Relaxed structures: Ta7Co6

In Ta7Co6, every Co atom was replaced by Fe, Ni or Cu. Each began in the structure of Ta7Co6, and the atoms and the lattice relaxed within its symmetry.

Ta7Fe6 (R-3m), spin-polarized, relaxed in r2SCAN (VASP):
{"group": "R-3m", "cell": {"a": 4.938, "c": 27.415}, "sites": [["Fe", "18h", 0.0075, 0.5038, 0.4106], ["Ta", "3a", 0, 0, 0], ["Ta", "6c", 0, 0, 0.1658], ["Ta", "6c", 0, 0, 0.349], ["Ta", "6c", 0, 0, 0.4521]]}
